Relaxed structures: NbPtS3Se

In NbPtS3Se, a fraction x of the Nb atoms was replaced by Ta. Every composition used one cell of 12 atoms with 2 of these sites, and the atoms and the lattice relaxed.

NbPtS3Se (Pm), relaxed in SCAN+rVV10 (VASP):
{"group": "Pm", "cell": {"a": 5.683, "b": 3.466, "c": 5.883, "beta": 91.12}, "sites": [["Nb", "1b", 0.9709, 0.5, 0.4354], ["Pt", "1a", 0.0211, 0, 0.027], ["S", "1a", 0.677, 0, 0.3776], ["S", "1b", 0.2681, 0.5, 0.1605], ["S", "1b", 0.806, 0.5, 0.8466], ["Se", "1a", 0.2569, 0, 0.6529]]}

TaNbPt2S6Se2 (Cm), relaxed in SCAN+rVV10 (VASP):
{"group": "Cm", "cell": {"a": 11.465, "b": 6.929, "c": 8.104, "beta": 133.57}, "sites": [["Nb", "2a", 0.0189, 0, 0.5656], ["Pt", "4b", 0.2467, 0.2497, 0.973], ["S", "2a", 0.2302, 0.5, 0.1548], ["S", "2a", 0.2308, 0, 0.1549], ["S", "2a", 0.3003, 0.5, 0.8358], ["S", "2a", 0.3027, 0, 0.8388], ["S", "4b", 0.4035, 0.2472, 0.6245], ["Se", "4b", 0.0499, 0.2502, 0.3465], ["Ta", "2a", 0.017, 0.5, 0.562]]}

TaNbPt2S6Se2 (Cm), relaxed in HSE06+D3(BJ) (our DFT code):
{"group": "Cm", "cell": {"a": 10.842, "b": 6.86, "c": 7.861, "beta": 132.1}, "sites": [["Nb", "2a", 0.0181, 0, 0.562], ["Pt", "4b", 0.2421, 0.2498, 0.9703], ["S", "2a", 0.2257, 0, 0.1588], ["S", "2a", 0.2259, 0.5, 0.1594], ["S", "2a", 0.308, 0.5, 0.8389], ["S", "2a", 0.3087, 0, 0.8399], ["S", "4b", 0.3965, 0.2487, 0.6248], ["Se", "4b", 0.0599, 0.2496, 0.3462], ["Ta", "2a", 0.0168, 0.5, 0.5584]]}

TaPtS3Se (Pm), relaxed in r2SCAN+D3(BJ) (our DFT code):
{"group": "Pm", "cell": {"a": 5.728, "b": 3.477, "c": 5.914, "beta": 91.34}, "sites": [["Pt", "1a", 0.0107, 0, 0.0295], ["S", "1a", 0.6938, 0, 0.3654], ["S", "1b", 0.263, 0.5, 0.1643], ["S", "1b", 0.7982, 0.5, 0.8412], ["Se", "1a", 0.2549, 0, 0.6557], ["Ta", "1b", 0.9793, 0.5, 0.4438]]}

TaPtS3Se (Pm), relaxed in rVV10 (our DFT code):
{"group": "Pm", "cell": {"a": 5.773, "b": 3.534, "c": 6.03, "beta": 91.74}, "sites": [["Pt", "1a", 0.0103, 0, 0.0292], ["S", "1a", 0.6906, 0, 0.369], ["S", "1b", 0.2647, 0.5, 0.1665], ["S", "1b", 0.7971, 0.5, 0.8381], ["Se", "1a", 0.2588, 0, 0.6551], ["Ta", "1b", 0.9784, 0.5, 0.4421]]}

TaPtS3Se (Pm), relaxed in SCAN+rVV10 (VASP):
{"group": "Pm", "cell": {"a": 5.823, "b": 3.462, "c": 5.862, "beta": 92.06}, "sites": [["Pt", "1a", 0.0204, 0, 0.0265], ["S", "1a", 0.689, 0, 0.3751], ["S", "1b", 0.2619, 0.5, 0.1661], ["S", "1b", 0.808, 0.5, 0.8428], ["Se", "1a", 0.248, 0, 0.654], ["Ta", "1b", 0.9728, 0.5, 0.4355]]}

TaPtS3Se (Pm), relaxed in HSE06+D3(BJ) (our DFT code):
{"group": "Pm", "cell": {"a": 5.447, "b": 3.434, "c": 5.835, "beta": 91.79}, "sites": [["Pt", "1b", 0.0135, 0.5, 0.0296], ["S", "1a", 0.2754, 0, 0.1616], ["S", "1a", 0.7925, 0, 0.8401], ["S", "1b", 0.6709, 0.5, 0.374], ["Se", "1b", 0.2721, 0.5, 0.6542], ["Ta", "1a", 0.9755, 0, 0.4406]]}
